Relaxed structures: Ca3Sc3ZnS8

One point defect at a time was put into Ca3Sc3ZnS8: Zn-on-Sc antisite; S interstitial. The perfect cell has 60 atoms. Its lattice was held, and the atoms relaxed.

A neutral Zn-on-Sc antisite in Ca3Sc3ZnS8 (R-3m), 60-atom cell, relaxed in r2SCAN:
{"group": "C2/m", "cell": {"a": 15.463, "b": 15.061, "c": 10.793, "beta": 92.11}, "sites": [["Ca", "2a", 0, 0, 0], ["Ca", "2b", 0, 0.5, 0], ["Ca", "4f", 0.25, 0.25, 0.5], ["Ca", "8j", 0.1241, 0.1242, 0.2526], ["Ca", "8j", 0.1249, 0.375, 0.2502], ["S", "4i", 0.0065, 0.5, 0.7434], ["S", "4i", 0.0075, 0, 0.7459], ["S", "4i", 0.241, 0, 0.7597], ["S", "4i", 0.2411, 0.5, 0.7593], ["S", "8j", 0.0088, 0.2501, 0.7437], ["S", "8j", 0.1132, 0.125, 0.5104], ["S", "8j", 0.115, 0.3735, 0.5088], ["S", "8j", 0.1346, 0.3759, 0.9913], ["S", "8j", 0.1351, 0.1244, 0.992], ["S", "8j", 0.2435, 0.2501, 0.7565], ["Sc", "2d", 0, 0.5, 0.5], ["Sc", "4e", 0.25, 0.25, 0], ["Sc", "8j", 0.1243, 0.1246, 0.7498], ["Sc", "8j", 0.1247, 0.3748, 0.7496], ["Zn", "2c", 0, 0, 0.5], ["Zn", "4h", 0, 0.2445, 0.5], ["Zn", "4i", 0.2497, 0.5, 0.9994]]}

A neutral Zn-on-Sc antisite in Ca3Sc3ZnS8 (R-3m), 60-atom cell, relaxed in PBEsol:
{"group": "C2/m", "cell": {"a": 15.299, "b": 14.888, "c": 10.674, "beta": 92.18}, "sites": [["Ca", "2a", 0, 0, 0], ["Ca", "2b", 0, 0.5, 0], ["Ca", "4f", 0.25, 0.25, 0.5], ["Ca", "8j", 0.124, 0.1243, 0.2526], ["Ca", "8j", 0.125, 0.375, 0.25], ["S", "4i", 0.0065, 0.5, 0.7434], ["S", "4i", 0.0076, 0, 0.7457], ["S", "4i", 0.241, 0, 0.7592], ["S", "4i", 0.2412, 0.5, 0.7585], ["S", "8j", 0.0088, 0.2503, 0.7451], ["S", "8j", 0.1132, 0.1247, 0.5106], ["S", "8j", 0.1152, 0.3737, 0.5088], ["S", "8j", 0.1343, 0.3756, 0.9913], ["S", "8j", 0.1347, 0.1248, 0.9923], ["S", "8j", 0.2435, 0.2501, 0.7566], ["Sc", "2d", 0, 0.5, 0.5], ["Sc", "4e", 0.25, 0.25, 0], ["Sc", "8j", 0.1243, 0.1249, 0.7504], ["Sc", "8j", 0.1247, 0.3748, 0.7497], ["Zn", "2c", 0, 0, 0.5], ["Zn", "4h", 0, 0.245, 0.5], ["Zn", "4i", 0.2498, 0.5, 0.9995]]}

A neutral S interstitial in Ca3Sc3ZnS8 (R-3m), 60-atom cell, relaxed in r2SCAN:
61
Lattice="0 -8.6957 -6.3932 -7.5307 4.3478 -6.3932 7.5307 4.3478 -6.3932" pbc="T T T"
Ca 1.919 1.029 -15.964
Ca -1.869 1.091 -15.945
S -5.651 -3.204 -14.31
S 2.013 -3.179 -14.272
S -1.827 -3.282 -14.219
S -3.768 0 -14.201
S 0.011 -0.018 -14.236
S -1.934 3.238 -14.168
S 1.823 3.232 -14.237
S -0.061 6.494 -14.237
S 5.786 -3.358 -13.972
S 3.744 0.178 -13.972
Zn 0.271 -4.184 -12.925
Sc 1.823 5.407 -12.858
Sc -1.898 -1.094 -12.795
Sc -0.028 2.161 -12.767
Sc 3.784 -4.358 -12.712
Sc 1.877 -1.055 -12.712
Sc 5.691 -1.055 -12.669
Zn 3.589 2.171 -12.646
Zn -0.097 8.555 -12.646
S -0.001 -2.225 -11.371
S -1.912 1.064 -11.356
S -3.77 -2.226 -11.338
S 3.769 -2.165 -11.254
S -0.012 4.348 -11.314
S 1.788 1.077 -11.243
S -2.687 -5.892 -9.915
Ca -0.064 -6.501 -9.573
Ca -1.903 -3.316 -9.573
Ca -3.804 -0.042 -9.619
Ca 3.769 0.02 -9.552
Ca -1.913 3.25 -9.621
Ca 1.876 3.281 -9.587
Ca 5.61 3.331 -9.571
Ca 0.008 6.516 -9.587
Ca 1.88 -3.256 -9.547
S -1.841 -1.108 -7.917
S -3.827 2.145 -7.949
S -0.003 -4.343 -7.825
S 1.875 -1.079 -7.808
S 0.004 2.243 -7.826
S 3.75 2.203 -7.843
Sc -1.892 0.975 -6.556
Sc -3.873 4.406 -6.556
Sc 1.866 -5.449 -6.386
Sc -0.026 -2.171 -6.386
Zn 3.745 -2.179 -6.383
Sc 1.863 1.088 -6.402
Sc 5.617 1.079 -6.374
S -1.869 3.275 -5.37
S -3.795 -0.073 -5.06
S -5.732 3.282 -5.06
S 1.895 -3.247 -4.993
S 3.725 -0.004 -4.963
S 1.832 3.296 -4.978
S 0.038 -6.499 -4.882
S -1.85 -3.229 -4.882
S -0.053 0.033 -4.945
S 5.586 3.194 -4.849
Ca 1.821 -1.089 -3.226

A neutral S interstitial in Ca3Sc3ZnS8 (R-3m), 60-atom cell, relaxed in PBEsol:
61
Lattice="0 -8.5957 -6.3279 -7.4441 4.2978 -6.3279 7.4441 4.2978 -6.3279" pbc="T T T"
Ca 1.899 1.012 -15.803
Ca -1.845 1.079 -15.786
S -5.59 -3.169 -14.166
S 2.025 -3.122 -14.156
S -1.799 -3.256 -14.059
S -3.723 -0.011 -14.066
S 0.011 -0.02 -14.093
S 1.79 3.197 -14.102
S -0.065 6.408 -14.102
S -1.915 3.199 -14.022
S 5.731 -3.317 -13.834
S 3.709 0.186 -13.834
Zn 0.3 -4.118 -12.813
Sc -1.877 -1.078 -12.664
Sc 1.797 5.342 -12.728
Sc 3.74 -4.304 -12.587
Sc 1.858 -1.046 -12.587
Sc 5.626 -1.043 -12.551
Sc -0.026 2.134 -12.637
Zn 3.545 2.16 -12.508
Zn -0.085 8.447 -12.508
S 0.003 -2.193 -11.253
S -3.728 -2.201 -11.225
S -1.883 1.045 -11.231
S -0.015 4.296 -11.199
S 3.728 -2.138 -11.145
S 1.755 1.057 -11.12
S -2.699 -5.849 -9.782
Ca -0.076 -6.42 -9.489
Ca -1.882 -3.292 -9.489
Ca 1.861 -3.217 -9.452
Ca -3.762 -0.045 -9.519
Ca 3.728 0.022 -9.458
Ca -1.896 3.21 -9.525
Ca 1.85 3.242 -9.488
Ca 5.542 3.298 -9.475
Ca 0.005 6.438 -9.488
S -3.784 2.12 -7.863
S -0.003 -4.293 -7.753
S -1.823 -1.098 -7.838
S 3.705 2.179 -7.765
S 1.845 -1.06 -7.738
S -0.003 2.229 -7.731
Sc -1.876 0.969 -6.481
Sc -3.827 4.348 -6.481
Sc 1.844 -5.389 -6.325
Zn 3.702 -2.154 -6.318
Sc -0.029 -2.145 -6.325
Sc 1.844 1.073 -6.336
Sc 5.552 1.07 -6.309
S -1.835 3.245 -5.288
S -3.756 -0.054 -4.996
S -5.653 3.231 -4.996
S 1.872 -3.21 -4.944
S -0.054 0.031 -4.897
S 3.679 0.006 -4.903
S 1.819 3.258 -4.925
S 0.04 -6.416 -4.829
S -1.82 -3.194 -4.829
S 5.509 3.15 -4.792
Ca 1.797 -1.077 -3.191
